Trigonal Na2SnTeO6 from first principles

This crystal was built from Na2SnWO6 (R3; itself made from LiNbO3 by substitution) by replacing W by Te.

Structure relaxed by PBEsol in the program VASP. Also run on that structure: the hybrid HSE06@PBE (GPAW) and r2SCAN (GPAW). Relaxed separately: the machine-learned potential PET-OMat-S+D3(BJ).

Computing times, on virtual CPUs of a shared server
Method | k-points | One run
PBEsol (VASP) | 6×6×6 | not given
r2SCAN (GPAW) | 6×6×6 | 4 min on 8 CPUs
HSE06@PBE (GPAW) | 3×3×3 | 98 s on 2 CPUs
PET-OMat-S+D3(BJ) | n/a | under 1 s on 1 CPU
One run is the wall time to compute the 10-atom cell from scratch, at fixed geometry with those k-points, plus any analysis of its bands, orbitals and charges, which differs between methods.

Spin-orbit coupling is left out of the properties listed below, though the crystal holds Te.

{"space_group": "R-3 (No. 148, hexagonal axes)", "abc_angstrom": [5.503, 5.503, 13.41], "angles": [90, 90, 120], "sites": [["O", "18f", 0.0141, 0.421, 0.2486], ["Na", "6c", 0, 0, 0.2533], ["Sn", "3a", 0, 0, 0], ["Te", "3b", 0, 0, 0.5]]}

Na has 3 O at 2.28 Å; Sn has 6 O at 2.06 Å; Te has 6 O at 1.94 Å.

Property | Method and value
Band gap (eV) | PBEsol gives 1.27, HSE06@PBE gives 2.54, r2SCAN gives 1.77
Formation energy (eV/atom) | PBEsol gives −1.551
Volume per atom (Å³) | PBEsol gives 11.72, PET-OMat-S+D3(BJ) gives 11.80
Bulk modulus (GPa) | PBEsol gives 140, PET-OMat-S+D3(BJ) gives 140
Harmonic-mean electron mass (m_e) | PBEsol gives 0.537, r2SCAN gives 0.484
Harmonic-mean hole mass (m_e) | PBEsol gives 3.26, r2SCAN gives 3.31
Shear modulus (GPa) | PBEsol gives 71, PET-OMat-S+D3(BJ) gives 71

In PBEsol the gap is direct; the valence edge is mainly O p. In Quantum ESPRESSO, PBEsol gives a harmonic-mean hole mass of 3.87 m_e.

At 0 K, PBEsol finds no imaginary vibration at the zone centre.